Relaxed structures: TaNb5Sb6

The amount of Si in TaNb5Sb6 was varied, by putting it in place of one Sb atom (site 1 of 6) in cells of 36, 24 and 12 atoms. In each cell the atoms and the lattice relaxed.

TaNb5Sb6 (Cm), relaxed in PBE (CP2K):
{"group": "Cm", "cell": {"a": 12.91, "b": 3.75, "c": 11.289, "beta": 106.97}, "sites": [["Nb", "2a", 0.0013, 0.5, 0.8342], ["Nb", "2a", 0.0015, 0.5, 0.5001], ["Nb", "2a", 0.2505, 0, 0.5835], ["Nb", "2a", 0.2511, 0, 0.2505], ["Nb", "2a", 0.2513, 0, 0.9171], ["Sb", "2a", 0.0811, 0, 0.6939], ["Sb", "2a", 0.0814, 0, 0.3602], ["Sb", "2a", 0.0816, 0, 0.0272], ["Sb", "2a", 0.3309, 0.5, 0.7768], ["Sb", "2a", 0.3313, 0.5, 0.444], ["Sb", "2a", 0.3318, 0.5, 0.1107], ["Ta", "2a", 0.0019, 0.5, 0.167]]}

Si substituting for Sb (site 1 of 6) in TaNb5Sb6 (Cm), 5.56% Si, relaxed in r2SCAN (VASP):
36
Lattice="6.3939 -5.5366 -0.0742 6.3939 5.5366 -0.0742 -3.1296 0 10.716" pbc="T T T"
Nb 9.415 0 0.726
Nb 2.926 -1.838 0.86
Nb 2.926 1.838 0.86
Nb 5.84 -3.757 1.589
Nb 5.84 3.757 1.589
Nb 5.855 0 1.708
Sb 7.856 -1.847 2.261
Sb 7.856 1.847 2.261
Sb 1.462 0 2.37
Sb 10.798 0 3.131
Sb 4.424 -1.878 3.204
Sb 4.424 1.878 3.204
Nb 8.285 0 4.341
Nb 1.911 -1.863 4.429
Nb 1.911 1.863 4.429
Nb 4.819 -3.7 5.281
Nb 4.798 0 5.278
Nb 4.819 3.7 5.281
Sb 6.821 -1.83 5.886
Sb 0.444 0 5.921
Sb 6.821 1.83 5.886
Sb 9.745 0 6.719
Sb 3.363 -1.878 6.815
Sb 3.363 1.878 6.815
Nb 0.847 -1.836 7.994
Nb 7.296 0 8.031
Nb 0.847 1.836 7.994
Ta 3.761 0 8.847
Ta 3.663 -3.765 8.941
Ta 3.663 3.765 8.941
Sb 5.747 -1.872 9.432
Sb 5.747 1.872 9.432
Sb -0.657 0 9.511
Si 8.668 0 10.287
Sb 2.282 -1.821 10.361
Sb 2.282 1.821 10.361

Si substituting for Sb (site 1 of 6) in TaNb5Sb6 (Cm), 5.56% Si, relaxed in LDA (VASP):
36
Lattice="6.2742 -5.5026 -0.0756 6.2742 5.5026 -0.0756 -3.0754 0 10.5515" pbc="T T T"
Nb 9.212 0 0.708
Nb 2.86 -1.826 0.844
Nb 2.86 1.826 0.844
Nb 5.733 -3.733 1.563
Nb 5.733 3.733 1.563
Nb 5.746 0 1.676
Sb 7.71 -1.836 2.226
Sb 7.71 1.836 2.226
Sb 1.439 0 2.339
Sb 10.6 0 3.076
Sb 4.349 -1.868 3.154
Sb 4.349 1.868 3.154
Nb 8.116 0 4.267
Nb 1.862 -1.854 4.356
Nb 1.862 1.854 4.356
Nb 4.728 -3.678 5.193
Nb 4.705 0 5.195
Nb 4.728 3.678 5.193
Sb 6.693 -1.818 5.796
Sb 0.438 0 5.831
Sb 6.693 1.818 5.796
Sb 9.565 0 6.611
Sb 3.305 -1.87 6.71
Sb 3.305 1.87 6.71
Nb 0.815 -1.823 7.869
Nb 7.137 0 7.897
Nb 0.815 1.823 7.869
Ta 3.693 0 8.706
Ta 3.594 -3.741 8.8
Ta 3.594 3.741 8.8
Sb 5.642 -1.864 9.287
Sb 5.642 1.864 9.287
Sb -0.639 0 9.369
Si 8.504 0 10.128
Sb 2.245 -1.81 10.201
Sb 2.245 1.81 10.201

Si substituting for Sb (site 1 of 6) in TaNb5Sb6 (Cm), 5.56% Si, relaxed in PBE (CP2K):
36
Lattice="6.4408 -5.5836 -0.0766 6.4408 5.5836 -0.0766 -3.1555 0 10.8113" pbc="T T T"
Nb 9.492 0 0.722
Nb 2.947 -1.852 0.868
Nb 2.947 1.852 0.868
Nb 5.884 -3.798 1.587
Nb 5.884 3.798 1.587
Nb 5.898 0 1.722
Sb 7.912 -1.863 2.276
Sb 7.912 1.863 2.276
Sb 1.474 0 2.394
Sb 4.458 -1.899 3.23
Sb 10.876 0 3.154
Sb 4.458 1.899 3.23
Nb 8.345 0 4.376
Nb 1.928 -1.882 4.468
Nb 1.928 1.882 4.468
Nb 4.855 -3.733 5.327
Nb 4.83 0 5.323
Nb 4.855 3.733 5.327
Sb 6.868 -1.844 5.94
Sb 6.868 1.844 5.94
Sb 0.449 0 5.972
Sb 9.814 0 6.775
Sb 3.386 -1.897 6.877
Sb 3.386 1.897 6.877
Nb 0.85 -1.85 8.065
Nb 7.352 0 8.113
Nb 0.85 1.85 8.065
Ta 3.789 0 8.922
Ta 3.678 -3.803 9.028
Ta 3.678 3.803 9.028
Sb 5.783 -1.892 9.514
Sb 5.783 1.892 9.514
Sb -0.668 0 9.596
Sb 2.293 -1.833 10.449
Si 8.729 0 10.377
Sb 2.293 1.833 10.449

Si substituting for Sb (site 1 of 6) in TaNb5Sb6 (Cm), 8.33% Si, relaxed in r2SCAN (VASP):
24
Lattice="6.3875 1.8477 -0.0645 -0.0044 -7.3755 -0.0014 -3.2745 1.8399 -10.6044" pbc="T T T"
Nb -0.261 -3.669 -9.797
Nb -0.376 -0.028 -9.751
Nb 2.567 -1.928 -9.02
Nb 2.59 1.93 -9.008
Sb -1.777 -5.509 -8.274
Sb -1.851 -1.875 -8.277
Sb 1.132 -3.68 -7.395
Sb 1.169 -0.003 -7.435
Nb -1.377 -3.688 -6.177
Nb -1.365 -0.01 -6.227
Nb 1.539 -5.529 -5.344
Nb 1.561 -1.844 -5.33
Sb 3.557 -3.713 -4.744
Sb 3.555 0.025 -4.73
Sb 0.093 -3.685 -3.778
Sb 0.087 0 -3.846
Nb 3.945 -1.852 -2.703
Nb 4.019 -5.524 -2.599
Ta 0.398 -5.628 -1.691
Ta 0.414 -1.744 -1.688
Sb 2.422 -3.692 -1.216
Sb 2.504 0.004 -1.179
Sb 5.381 -1.836 -0.351
Si 5.394 -5.53 -0.346

Si substituting for Sb (site 1 of 6) in TaNb5Sb6 (Cm), 8.33% Si, relaxed in LDA (VASP):
24
Lattice="6.2777 1.8266 -0.0755 -0.004 -7.2923 -0.0012 -3.1988 1.8195 -10.4776" pbc="T T T"
Nb -0.249 -3.626 -9.685
Nb -0.353 -0.028 -9.639
Nb 2.535 -1.904 -8.917
Nb 2.557 1.906 -8.906
Sb -1.726 -5.446 -8.176
Sb -1.8 -1.854 -8.177
Sb 1.172 -0.003 -7.351
Sb 1.13 -3.638 -7.311
Nb -1.334 -0.009 -6.16
Nb -1.348 -3.646 -6.104
Nb 1.515 -5.466 -5.287
Nb 1.538 -1.823 -5.274
Sb 3.509 -3.672 -4.696
Sb 3.507 0.026 -4.682
Sb 0.094 0 -3.802
Sb 0.104 -3.643 -3.733
Nb 3.875 -1.831 -2.681
Nb 3.941 -5.461 -2.582
Ta 0.398 -5.562 -1.678
Ta 0.409 -1.728 -1.675
Sb 2.389 -3.648 -1.204
Sb 2.471 0.002 -1.166
Sb 5.298 -1.817 -0.354
Si 5.304 -5.467 -0.35

Si substituting for Sb (site 1 of 6) in TaNb5Sb6 (Cm), 8.33% Si, relaxed in PBE (CP2K):
24
Lattice="6.4352 1.8626 -0.0677 -0.0043 -7.4357 -0.0012 -3.2947 1.8553 -10.6977" pbc="T T T"
Nb -0.247 -3.694 -9.89
Nb -0.377 -0.031 -9.837
Nb 2.589 -1.955 -9.116
Nb 2.616 1.958 -9.102
Sb -1.867 -1.894 -8.353
Sb -1.781 -5.55 -8.349
Sb 1.144 -3.708 -7.459
Sb 1.186 -0.005 -7.507
Nb -1.366 -0.011 -6.288
Nb -1.381 -3.716 -6.227
Nb 1.551 -5.574 -5.393
Nb 1.578 -1.859 -5.375
Sb 3.587 -3.747 -4.787
Sb 3.584 0.03 -4.771
Sb 0.089 0 -3.882
Sb 0.096 -3.715 -3.805
Nb 3.973 -1.869 -2.729
Nb 4.056 -5.566 -2.61
Ta 0.392 -5.686 -1.697
Ta 0.411 -1.748 -1.694
Sb 2.43 -3.722 -1.229
Sb 2.522 0.004 -1.189
Sb 5.415 -1.851 -0.358
Si 5.433 -5.576 -0.35

Si substituting for Sb (site 1 of 6) in TaNb5Sb6 (Cm), 16.7% Si, relaxed in r2SCAN (VASP):
12
Lattice="0 -3.6388 0 -6.373 1.8194 0.062 3.0997 0 -10.6407" pbc="T T T"
Nb -0.263 0 -9.766
Nb 2.55 -1.819 -9.099
Sb -1.813 -1.819 -8.283
Sb 1.176 0 -7.414
Nb -1.334 0 -6.19
Nb -4.821 0 -5.261
Sb -2.803 -1.819 -4.637
Sb 0.099 0 -3.782
Nb -2.365 0 -2.52
Ta 0.307 -1.819 -1.606
Sb -3.95 -1.819 -1.128
Si -1.034 0 -0.288

Si substituting for Sb (site 1 of 6) in TaNb5Sb6 (Cm), 16.7% Si, relaxed in LDA (VASP):
12
Lattice="0 -3.5956 0 -6.2664 1.7978 0.0737 3.0686 0 -10.5303" pbc="T T T"
Nb -0.248 0 -9.656
Nb 2.523 -1.798 -8.997
Sb -1.762 -1.798 -8.188
Sb 1.179 0 -7.334
Nb -1.303 0 -6.123
Nb 1.528 -1.798 -5.268
Sb -2.743 -1.798 -4.583
Sb 0.107 0 -3.737
Nb -2.335 0 -2.496
Ta 0.312 -1.798 -1.596
Sb -3.875 -1.798 -1.104
Si -1.011 0 -0.281

Si substituting for Sb (site 1 of 6) in TaNb5Sb6 (Cm), 16.7% Si, relaxed in PBE (CP2K):
12
Lattice="0 -3.6645 0 -6.418 1.8323 0.0656 3.1268 0 -10.7398" pbc="T T T"
Nb -0.251 0 -9.858
Nb 2.572 -1.832 -9.206
Sb -1.821 -1.832 -8.363
Sb 1.193 0 -7.484
Nb -1.334 0 -6.247
Nb -4.852 0 -5.306
Sb -2.817 -1.832 -4.675
Sb 0.102 0 -3.813
Nb -2.378 0 -2.53
Ta 0.297 -1.832 -1.607
Sb -3.985 -1.832 -1.135
Si -1.049 0 -0.291
